Relaxed structures: Pd12CuIn3

In Pd12CuIn3, one In atom in 6 (site 1 of 2) was replaced by Cd, Sn or Hg. All runs used one cell of 32 atoms, in which the atoms and the lattice relaxed.

Pd12CuIn3 (P4/mmm), relaxed in r2SCAN+D3(BJ)-ATM+SOC:
{"group": "P4/mmm", "cell": {"a": 3.991, "c": 15.445}, "sites": [["Cu", "1c", 0.5, 0.5, 0], ["In", "1d", 0.5, 0.5, 0.5], ["In", "2h", 0.5, 0.5, 0.2439], ["Pd", "1a", 0, 0, 0], ["Pd", "1b", 0, 0, 0.5], ["Pd", "2g", 0, 0, 0.2425], ["Pd", "4i", 0, 0.5, 0.1162], ["Pd", "4i", 0, 0.5, 0.3712]]}

Cd substituting for In (site 1 of 2) in Pd12CuIn3 (P4/mmm), 1 in 6, relaxed in r2SCAN:
{"group": "I4/mmm", "cell": {"a": 5.653, "c": 31.057}, "sites": [["Cd", "2b", 0, 0, 0.5], ["Cu", "4e", 0, 0, 0.2499], ["In", "2a", 0, 0, 0], ["In", "4e", 0, 0, 0.1283], ["In", "4e", 0, 0, 0.3723], ["Pd", "4c", 0, 0.5, 0], ["Pd", "4d", 0, 0.5, 0.25], ["Pd", "8g", 0, 0.5, 0.1289], ["Pd", "16m", 0.2492, 0.2492, 0.0646], ["Pd", "16m", 0.2497, 0.2497, 0.3081]]}

Cd substituting for In (site 1 of 2) in Pd12CuIn3 (P4/mmm), 1 in 6, relaxed in PBEsol:
{"group": "I4/mmm", "cell": {"a": 5.605, "c": 30.88}, "sites": [["Cd", "2b", 0, 0, 0.5], ["Cu", "4e", 0, 0, 0.25], ["In", "2a", 0, 0, 0], ["In", "4e", 0, 0, 0.1281], ["In", "4e", 0, 0, 0.3723], ["Pd", "4c", 0, 0.5, 0], ["Pd", "4d", 0, 0.5, 0.25], ["Pd", "8g", 0, 0.5, 0.1287], ["Pd", "16m", 0.2495, 0.2495, 0.0645], ["Pd", "16m", 0.2498, 0.2498, 0.3081]]}

Cd substituting for In (site 1 of 2) in Pd12CuIn3 (P4/mmm), 1 in 6, relaxed in r2SCAN+D3(BJ)-ATM+SOC:
{"group": "I4/mmm", "cell": {"a": 5.636, "c": 30.96}, "sites": [["Cd", "2b", 0, 0, 0.5], ["Cu", "4e", 0, 0, 0.2499], ["In", "2a", 0, 0, 0], ["In", "4e", 0, 0, 0.1282], ["In", "4e", 0, 0, 0.3723], ["Pd", "4c", 0, 0.5, 0], ["Pd", "4d", 0, 0.5, 0.25], ["Pd", "8g", 0, 0.5, 0.1288], ["Pd", "16m", 0.2493, 0.2493, 0.0645], ["Pd", "16m", 0.2497, 0.2497, 0.3081]]}

Cd substituting for In (site 1 of 2) in Pd12CuIn3 (P4/mmm), 1 in 6, relaxed in HSE06:
{"group": "I4/mmm", "cell": {"a": 5.707, "c": 30.634}, "sites": [["Cd", "2b", 0, 0, 0.5], ["Cu", "4e", 0, 0, 0.2499], ["In", "2a", 0, 0, 0], ["In", "4e", 0, 0, 0.1284], ["In", "4e", 0, 0, 0.3723], ["Pd", "4c", 0, 0.5, 0], ["Pd", "4d", 0, 0.5, 0.25], ["Pd", "8g", 0, 0.5, 0.1291], ["Pd", "16m", 0.2488, 0.2488, 0.0649], ["Pd", "16m", 0.2496, 0.2496, 0.3085]]}

Sn substituting for In (site 1 of 2) in Pd12CuIn3 (P4/mmm), 1 in 6, relaxed in r2SCAN:
{"group": "I4/mmm", "cell": {"a": 5.666, "c": 30.948}, "sites": [["Cu", "4e", 0, 0, 0.2501], ["In", "2a", 0, 0, 0], ["In", "4e", 0, 0, 0.1281], ["In", "4e", 0, 0, 0.3715], ["Pd", "4c", 0, 0.5, 0], ["Pd", "4d", 0, 0.5, 0.25], ["Pd", "8g", 0, 0.5, 0.1286], ["Pd", "16m", 0.2494, 0.2494, 0.4358], ["Pd", "16m", 0.2498, 0.2498, 0.1919], ["Sn", "2b", 0, 0, 0.5]]}

Sn substituting for In (site 1 of 2) in Pd12CuIn3 (P4/mmm), 1 in 6, relaxed in PBEsol:
{"group": "I4/mmm", "cell": {"a": 5.61, "c": 30.89}, "sites": [["Cu", "4e", 0, 0, 0.25], ["In", "2a", 0, 0, 0], ["In", "4e", 0, 0, 0.128], ["In", "4e", 0, 0, 0.3716], ["Pd", "4c", 0, 0.5, 0], ["Pd", "4d", 0, 0.5, 0.25], ["Pd", "8g", 0, 0.5, 0.1286], ["Pd", "16m", 0.2495, 0.2495, 0.4358], ["Pd", "16m", 0.2499, 0.2499, 0.192], ["Sn", "2b", 0, 0, 0.5]]}

Sn substituting for In (site 1 of 2) in Pd12CuIn3 (P4/mmm), 1 in 6, relaxed in r2SCAN+D3(BJ)-ATM+SOC:
{"group": "I4/mmm", "cell": {"a": 5.644, "c": 30.902}, "sites": [["Cu", "4e", 0, 0, 0.2501], ["In", "2a", 0, 0, 0], ["In", "4e", 0, 0, 0.1281], ["In", "4e", 0, 0, 0.3715], ["Pd", "4c", 0, 0.5, 0], ["Pd", "4d", 0, 0.5, 0.25], ["Pd", "8g", 0, 0.5, 0.1286], ["Pd", "16m", 0.2494, 0.2494, 0.4358], ["Pd", "16m", 0.2498, 0.2498, 0.1919], ["Sn", "2b", 0, 0, 0.5]]}

Sn substituting for In (site 1 of 2) in Pd12CuIn3 (P4/mmm), 1 in 6, relaxed in HSE06:
{"group": "I4/mmm", "cell": {"a": 5.693, "c": 30.759}, "sites": [["Cu", "4e", 0, 0, 0.2501], ["In", "2a", 0, 0, 0], ["In", "4e", 0, 0, 0.1279], ["In", "4e", 0, 0, 0.3715], ["Pd", "4c", 0, 0.5, 0], ["Pd", "4d", 0, 0.5, 0.25], ["Pd", "8g", 0, 0.5, 0.1286], ["Pd", "16m", 0.2491, 0.2491, 0.4359], ["Pd", "16m", 0.2498, 0.2498, 0.1915], ["Sn", "2b", 0, 0, 0.5]]}

Hg substituting for In (site 1 of 2) in Pd12CuIn3 (P4/mmm), 1 in 6, relaxed in r2SCAN:
{"group": "I4/mmm", "cell": {"a": 5.653, "c": 31.118}, "sites": [["Cu", "4e", 0, 0, 0.25], ["Hg", "2b", 0, 0, 0.5], ["In", "2a", 0, 0, 0], ["In", "4e", 0, 0, 0.1282], ["In", "4e", 0, 0, 0.3719], ["Pd", "4c", 0, 0.5, 0], ["Pd", "4d", 0, 0.5, 0.25], ["Pd", "8g", 0, 0.5, 0.1292], ["Pd", "16m", 0.2489, 0.2489, 0.065], ["Pd", "16m", 0.2499, 0.2499, 0.308]]}

Hg substituting for In (site 1 of 2) in Pd12CuIn3 (P4/mmm), 1 in 6, relaxed in PBEsol:
{"group": "I4/mmm", "cell": {"a": 5.603, "c": 30.958}, "sites": [["Cu", "4e", 0, 0, 0.25], ["Hg", "2b", 0, 0, 0.5], ["In", "2a", 0, 0, 0], ["In", "4e", 0, 0, 0.1281], ["In", "4e", 0, 0, 0.3719], ["Pd", "4c", 0, 0.5, 0], ["Pd", "4d", 0, 0.5, 0.25], ["Pd", "8g", 0, 0.5, 0.129], ["Pd", "16m", 0.2492, 0.2492, 0.0648], ["Pd", "16m", 0.2499, 0.2499, 0.308]]}

Hg substituting for In (site 1 of 2) in Pd12CuIn3 (P4/mmm), 1 in 6, relaxed in r2SCAN+D3(BJ)-ATM+SOC:
{"group": "I4/mmm", "cell": {"a": 5.634, "c": 31.033}, "sites": [["Cu", "4e", 0, 0, 0.25], ["Hg", "2b", 0, 0, 0.5], ["In", "2a", 0, 0, 0], ["In", "4e", 0, 0, 0.1281], ["In", "4e", 0, 0, 0.3719], ["Pd", "4c", 0, 0.5, 0], ["Pd", "4d", 0, 0.5, 0.25], ["Pd", "8g", 0, 0.5, 0.129], ["Pd", "16m", 0.2491, 0.2491, 0.0649], ["Pd", "16m", 0.2499, 0.2499, 0.308]]}

Hg substituting for In (site 1 of 2) in Pd12CuIn3 (P4/mmm), 1 in 6, relaxed in HSE06:
{"group": "I4/mmm", "cell": {"a": 5.709, "c": 30.654}, "sites": [["Cu", "4e", 0, 0, 0.25], ["Hg", "2b", 0, 0, 0.5], ["In", "2a", 0, 0, 0], ["In", "4e", 0, 0, 0.1283], ["In", "4e", 0, 0, 0.3719], ["Pd", "4c", 0, 0.5, 0], ["Pd", "4d", 0, 0.5, 0.25], ["Pd", "8g", 0, 0.5, 0.1292], ["Pd", "16m", 0.2487, 0.2487, 0.0651], ["Pd", "16m", 0.2498, 0.2498, 0.3084]]}
